Relaxed structures: HgZn3S3Se

Films of HgZn3S3Se with (11-20) faces were cut to different thicknesses. Each has the bulk's composition, and bare surfaces. Indices refer to the conventional cell of the ordered crystal (R3m). The in-plane lattice was held at the bulk's, and all atoms relaxed.

The (11-20) surface of HgZn3S3Se (R3m), 3.9 Å film, relaxed in HSE06:
16
Lattice="13.2096 -0.0104 0 -1.1857 6.767 0 0 0 14.9576" pbc="T T F"
S 0.888 1.421 6.2
Se 10.166 3.179 6.221
S 6.642 4.877 6.479
S 3.129 6.468 6.487
Zn 2.982 1.453 7.096
Hg 12.604 3.211 7.088
Zn 8.81 4.922 7.189
Zn 5.287 6.567 7.196
Zn 9.403 1.539 7.769
Zn 5.88 3.183 7.761
Zn 2.389 4.837 7.862
Hg 12.011 6.594 7.87
S 7.235 1.494 8.478
S 3.722 3.085 8.471
Se 9.573 6.563 8.737
S 0.296 4.805 8.758

The (11-20) surface of HgZn3S3Se (R3m), 3.9 Å film, relaxed in PBEsol:
16
Lattice="13.0866 -0.0033 0 -1.1711 6.6836 0 0 0 14.9576" pbc="T T F"
S 0.899 1.416 6.178
Se 10.068 3.15 6.222
S 6.577 4.814 6.472
S 3.104 6.386 6.476
Zn 2.958 1.436 7.105
Hg 12.494 3.186 7.11
Zn 8.719 4.864 7.203
Zn 5.236 6.482 7.208
Zn 5.822 3.14 7.75
Zn 9.305 1.523 7.754
Hg 11.908 6.528 7.847
Zn 2.372 4.777 7.853
S 7.163 1.472 8.485
S 3.69 3.044 8.481
Se 9.483 6.491 8.735
S 0.313 4.758 8.78

The (11-20) surface of HgZn3S3Se (R3m), 3.9 Å film, relaxed in r2SCAN:
16
Lattice="13.1944 0.0027 0 -1.1777 6.7212 0 0 0 14.9576" pbc="T T F"
S 0.915 1.427 6.174
Se 10.149 3.171 6.229
S 6.635 4.847 6.487
S 3.136 6.421 6.492
Zn 2.982 1.441 7.096
Hg 12.594 3.216 7.107
Zn 8.79 4.895 7.198
Zn 5.28 6.519 7.205
Zn 9.379 1.534 7.759
Zn 5.869 3.159 7.753
Zn 2.394 4.802 7.862
Hg 12.005 6.576 7.851
S 7.224 1.487 8.471
S 3.725 3.061 8.466
Se 9.56 6.532 8.728
S 0.326 4.787 8.784

The (11-20) surface of HgZn3S3Se (R3m), 5.9 Å film, relaxed in HSE06:
24
Lattice="13.2096 -0.0104 0 -1.1857 6.767 0 0 0 16.9153" pbc="T T F"
S 0.892 1.289 6.202
Se 10.003 2.968 6.271
S 6.542 4.726 6.479
S 3.088 6.396 6.477
Hg 12.519 3.108 6.688
Zn 3.049 1.504 6.879
Zn 8.765 4.924 6.873
Zn 5.296 6.571 6.929
Hg 0.326 0.216 8.458
S 7.184 1.418 8.458
Zn 9.513 1.881 8.458
S 3.698 3.08 8.458
Zn 6.029 3.528 8.458
S 0.257 4.707 8.458
Zn 2.549 5.206 8.458
Se 9.636 6.531 8.458
Zn 3.049 1.504 10.036
Zn 8.765 4.924 10.042
Zn 5.296 6.571 9.986
Hg 12.519 3.108 10.227
S 6.542 4.726 10.436
S 3.088 6.396 10.438
Se 10.003 2.968 10.644
S 0.892 1.289 10.713

The (11-20) surface of HgZn3S3Se (R3m), 5.9 Å film, relaxed in PBEsol:
24
Lattice="13.0866 -0.0033 0 -1.1711 6.6836 0 0 0 16.9153" pbc="T T F"
S 0.898 1.269 6.189
Se 9.894 2.932 6.283
S 6.478 4.663 6.489
S 3.061 6.306 6.483
Hg 12.396 3.071 6.733
Zn 3.016 1.473 6.926
Zn 8.675 4.862 6.932
Zn 5.24 6.48 6.982
Hg 0.349 0.257 8.458
S 7.119 1.417 8.458
Zn 9.42 1.884 8.458
S 3.674 3.053 8.458
Zn 5.98 3.496 8.458
S 0.28 4.665 8.458
Zn 2.548 5.151 8.458
Se 9.563 6.481 8.458
Zn 5.24 6.48 9.933
Zn 3.016 1.473 9.989
Zn 8.675 4.862 9.983
Hg 12.396 3.071 10.182
S 6.478 4.663 10.426
S 3.061 6.306 10.432
Se 9.894 2.932 10.632
S 0.898 1.269 10.726

The (11-20) surface of HgZn3S3Se (R3m), 5.9 Å film, relaxed in r2SCAN:
24
Lattice="13.1944 0.0027 0 -1.1777 6.7212 0 0 0 16.9153" pbc="T T F"
S 0.918 1.286 6.18
Se 9.969 2.958 6.281
S 6.536 4.702 6.49
S 3.097 6.353 6.485
Hg 12.486 3.091 6.7
Zn 3.05 1.49 6.901
Zn 8.743 4.899 6.91
Zn 5.287 6.525 6.96
Hg 0.366 0.253 8.458
S 7.175 1.42 8.458
Zn 9.493 1.878 8.458
S 3.706 3.064 8.458
Zn 6.025 3.512 8.458
S 0.289 4.677 8.458
Zn 2.563 5.172 8.458
Se 9.639 6.507 8.458
Zn 3.05 1.49 10.015
Zn 8.743 4.899 10.005
Zn 5.287 6.525 9.955
Hg 12.486 3.091 10.215
S 6.536 4.702 10.426
S 3.097 6.353 10.431
Se 9.969 2.958 10.634
S 0.918 1.286 10.735

The (11-20) surface of HgZn3S3Se (R3m), 7.8 Å film, relaxed in HSE06:
32
Lattice="13.2096 -0.0104 0 -1.1857 6.767 0 0 0 18.8729" pbc="T T F"
S 0.926 1.377 6.081
Se 10.025 2.958 6.197
S 6.516 4.707 6.479
S 3.092 6.408 6.484
Hg 12.518 3.123 6.785
Zn 8.73 4.833 6.944
Zn 3.025 1.486 6.971
Zn 5.28 6.533 7.055
Hg 0.174 0.055 8.057
Zn 9.502 1.799 8.287
Zn 2.526 5.138 8.342
Zn 6 3.457 8.366
S 7.182 1.382 8.526
S 3.681 3.044 8.526
S 0.239 4.691 8.522
Se 9.579 6.451 8.497
S 6.589 4.766 10.346
S 3.088 6.427 10.347
S 0.832 1.307 10.351
Se 10.172 3.068 10.376
Zn 6.593 0.074 10.507
Zn 3.119 1.755 10.531
Zn 8.909 5.183 10.585
Hg -0.419 3.439 10.816
Zn 5.872 3.149 11.817
Zn 9.323 1.45 11.928
Zn 2.432 4.869 11.902
Hg 11.925 6.506 12.088
S 7.108 1.324 12.394
S 3.685 3.025 12.389
Se 9.432 6.341 12.676
S 0.333 4.76 12.792

The (11-20) surface of HgZn3S3Se (R3m), 7.8 Å film, relaxed in PBEsol:
32
Lattice="13.0866 -0.0033 0 -1.1711 6.6836 0 0 0 18.8729" pbc="T T F"
S 0.939 1.363 6.074
Se 9.915 2.921 6.22
S 6.45 4.645 6.505
S 3.065 6.319 6.507
Hg 12.395 3.074 6.833
Zn 2.991 1.456 7.019
Zn 8.638 4.767 7.011
Zn 5.224 6.441 7.118
Hg 0.186 0.082 8.068
Zn 9.408 1.796 8.304
Zn 5.948 3.424 8.388
Zn 2.517 5.082 8.365
S 7.116 1.376 8.544
S 3.653 3.011 8.541
S 0.254 4.638 8.541
Se 9.496 6.391 8.515
S 0.84 1.296 10.332
S 6.53 4.718 10.329
S 3.068 6.353 10.332
Se 10.082 3.05 10.357
Zn 6.534 0.082 10.485
Zn 3.103 1.74 10.508
Zn 8.823 5.138 10.569
Hg -0.399 3.424 10.805
Zn 5.809 3.099 11.755
Zn 9.223 1.425 11.862
Zn 2.406 4.798 11.853
Hg 11.809 6.415 12.039
S 7.035 1.303 12.368
S 3.65 2.977 12.366
Se 9.329 6.263 12.653
S 0.353 4.704 12.798

The (11-20) surface of HgZn3S3Se (R3m), 7.8 Å film, relaxed in r2SCAN:
32
Lattice="13.1944 0.0027 0 -1.1777 6.7212 0 0 0 18.8729" pbc="T T F"
S 0.958 1.396 6.053
Se 9.994 2.944 6.217
S 6.506 4.679 6.497
S 3.097 6.367 6.504
Hg 12.488 3.114 6.82
Zn 3.024 1.478 6.99
Zn 8.704 4.801 6.981
Zn 5.27 6.484 7.09
Hg 0.187 0.052 8.007
Zn 9.485 1.797 8.302
Zn 5.996 3.44 8.378
Zn 2.535 5.108 8.357
S 7.176 1.38 8.533
S 3.689 3.029 8.529
Se 9.575 6.42 8.499
S 0.266 4.661 8.551
S 0.855 1.3 10.322
S 6.587 4.741 10.34
S 3.1 6.39 10.344
Se 10.163 3.059 10.374
Zn 6.585 0.079 10.495
Zn 3.124 1.748 10.516
Zn 8.896 5.158 10.571
Hg -0.402 3.412 10.866
Zn 5.859 3.124 11.783
Zn 9.293 1.441 11.892
Zn 2.435 4.839 11.883
Hg 11.899 6.475 12.053
S 7.095 1.318 12.376
S 3.686 3.006 12.369
Se 9.405 6.305 12.656
S 0.369 4.757 12.82

The (11-20) surface of HgZn3S3Se (R3m), 9.8 Å film, relaxed in HSE06:
40
Lattice="13.2096 -0.0104 0 -1.1857 6.767 0 0 0 20.8305" pbc="T T F"
S 0.935 1.304 6.076
Se 9.965 2.913 6.19
S 6.494 4.676 6.515
S 3.082 6.389 6.51
Hg 12.475 3.02 6.618
Zn 8.717 4.828 6.898
Zn 3.031 1.482 6.954
Zn 5.27 6.517 7.044
Hg 0.216 0.104 8.183
Zn 9.477 1.795 8.333
S 0.249 4.667 8.319
Zn 2.539 5.147 8.413
Se 9.586 6.462 8.412
S 7.163 1.373 8.513
S 3.683 3.04 8.513
Zn 6.003 3.466 8.452
Zn 6.594 0.067 10.415
S 0.837 1.276 10.415
Zn 3.13 1.728 10.415
Se 10.091 3.025 10.415
Hg -0.5 3.46 10.415
S 6.568 4.739 10.415
Zn 8.898 5.183 10.415
S 3.08 6.382 10.415
S 7.163 1.373 12.318
S 3.683 3.04 12.318
Zn 6.003 3.466 12.379
Zn 2.539 5.147 12.418
Se 9.586 6.462 12.419
Zn 9.477 1.795 12.497
S 0.249 4.667 12.511
Hg 0.216 0.104 12.647
Zn 5.27 6.517 13.787
Zn 3.031 1.482 13.876
Zn 8.717 4.828 13.932
Hg 12.475 3.02 14.212
S 6.494 4.676 14.315
S 3.082 6.389 14.321
Se 9.965 2.913 14.641
S 0.935 1.304 14.754

The (11-20) surface of HgZn3S3Se (R3m), 9.8 Å film, relaxed in PBEsol:
40
Lattice="13.0866 -0.0033 0 -1.1711 6.6836 0 0 0 20.8305" pbc="T T F"
S 0.952 1.287 6.08
Se 9.853 2.875 6.228
S 3.056 6.3 6.543
S 6.428 4.613 6.554
Hg 12.352 2.969 6.681
Zn 2.998 1.453 7.021
Zn 8.626 4.761 6.981
Zn 5.214 6.424 7.122
Hg 0.232 0.127 8.195
S 0.268 4.614 8.335
Zn 9.38 1.786 8.357
Zn 2.531 5.088 8.441
Se 9.507 6.403 8.441
S 7.094 1.366 8.544
S 3.657 3.01 8.542
Zn 5.951 3.43 8.482
Zn 6.529 0.068 10.415
S 0.84 1.269 10.415
Zn 3.108 1.71 10.415
Se 9.985 2.998 10.415
Hg -0.507 3.436 10.415
S 6.509 4.688 10.415
Zn 8.812 5.137 10.415
S 3.056 6.306 10.415
S 7.094 1.366 12.286
S 3.657 3.01 12.289
Zn 5.951 3.43 12.349
Zn 2.531 5.088 12.39
Se 9.507 6.403 12.39
Zn 9.38 1.786 12.474
S 0.268 4.614 12.495
Hg 0.232 0.127 12.636
Zn 5.214 6.424 13.709
Zn 2.998 1.453 13.809
Zn 8.626 4.761 13.85
Hg 12.352 2.969 14.15
S 6.428 4.613 14.276
S 3.056 6.3 14.288
Se 9.853 2.875 14.603
S 0.952 1.287 14.75

The (11-20) surface of HgZn3S3Se (R3m), 9.8 Å film, relaxed in r2SCAN:
40
Lattice="13.1944 0.0027 0 -1.1777 6.7212 0 0 0 20.8305" pbc="T T F"
S 0.972 1.303 6.057
Se 9.922 2.902 6.214
S 6.487 4.652 6.541
S 3.092 6.348 6.532
Hg 12.436 2.977 6.624
Zn 8.694 4.804 6.949
Zn 3.032 1.472 6.987
Zn 5.261 6.471 7.088
Hg 0.243 0.118 8.179
Zn 9.454 1.792 8.35
S 0.28 4.626 8.311
Zn 2.55 5.114 8.427
Se 9.585 6.437 8.425
S 7.153 1.373 8.529
S 3.692 3.025 8.527
Zn 5.999 3.45 8.469
Zn 6.58 0.071 10.415
S 0.855 1.277 10.415
Zn 3.134 1.72 10.415
Se 10.064 3.02 10.415
Hg -0.516 3.467 10.415
S 6.566 4.719 10.415
Zn 8.885 5.17 10.415
S 3.087 6.342 10.415
S 7.153 1.373 12.301
S 3.692 3.025 12.303
Zn 5.999 3.45 12.361
Zn 2.55 5.114 12.403
Se 9.585 6.437 12.406
Zn 9.454 1.792 12.481
S 0.28 4.626 12.52
Hg 0.243 0.118 12.652
Zn 5.261 6.471 13.743
Zn 3.032 1.472 13.844
Zn 8.694 4.804 13.881
Hg 12.436 2.977 14.207
S 6.487 4.652 14.289
S 3.092 6.348 14.298
Se 9.922 2.902 14.617
S 0.972 1.303 14.774
